Relaxed structures: Cd2SnO4

One point defect at a time was put into Cd2SnO4: Cd vacancy; Cd-on-Sn antisite. The perfect cell has 28 atoms. Its lattice was held, and the atoms relaxed.

Cd2SnO4 (C2/m), relaxed in PBEsol:
{"group": "C2/m", "cell": {"a": 11.035, "b": 3.282, "c": 5.708, "beta": 115.0}, "sites": [["Cd", "4i", 0.1788, 0.5, 0.6611], ["O", "4i", 0.1164, 0.5, 0.9669], ["O", "4i", 0.1235, 0, 0.3824], ["Sn", "2a", 0, 0, 0]]}

A neutral Cd vacancy in Cd2SnO4 (C2/m), 28-atom cell, spin-polarized, relaxed in PBEsol:
27
Lattice="0 -6.5631 0 2.3757 3.2816 -5.1898 8.6593 -3.2816 5.1115" pbc="T T T"
Sn 2.466 -3.092 -5.12
Cd 5.049 -0.091 -3.526
O 2.765 0.19 -3.198
O 2.259 -3.029 -3.11
O 5.096 -5.051 -2.038
O 4.947 -1.672 -1.959
Cd 2.935 -4.61 -1.812
Cd 2.751 -1.401 -1.698
O 6.879 -3.49 -0.283
O 1.381 -4.705 -0.189
O 6.926 -0.227 -0.223
Sn 5.551 -5.166 -0.072
Sn 10.995 -3.11 -0.099
O 1.322 -1.508 -0.121
O 9.661 -4.762 0.021
Sn 5.559 -1.891 -0.016
O 4.201 -0.272 0.027
O 4.168 -3.508 0.133
O 9.655 -1.465 0.062
Cd 8.357 -4.864 1.697
Cd 8.352 -1.55 1.743
O 6.002 -5.058 1.893
O 6.044 -1.864 1.942
O 8.116 -6.461 3.131
O 8.325 -3.209 3.164
Cd 5.855 -6.733 3.28
Cd 6.068 -3.479 3.451

A neutral Cd-on-Sn antisite in Cd2SnO4 (C2/m), 28-atom cell, spin-polarized, relaxed in PBEsol:
{"group": "C2/m", "cell": {"a": 11.415, "b": 6.563, "c": 11.035, "beta": 115.0}, "sites": [["Cd", "2a", 0, 0, 0], ["Cd", "4i", 0.1636, 0.5, 0.3062], ["Cd", "4i", 0.1689, 0, 0.3123], ["Cd", "8j", 0.1643, 0.2499, 0.8254], ["O", "4i", 0.024, 0, 0.3877], ["O", "4i", 0.0247, 0.5, 0.3915], ["O", "4i", 0.198, 0.5, 0.1055], ["O", "4i", 0.1987, 0, 0.1207], ["O", "8j", 0.0015, 0.2733, 0.1353], ["O", "8j", 0.191, 0.2458, 0.6319], ["Sn", "2b", 0, 0.5, 0], ["Sn", "4h", 0, 0.2495, 0.5]]}
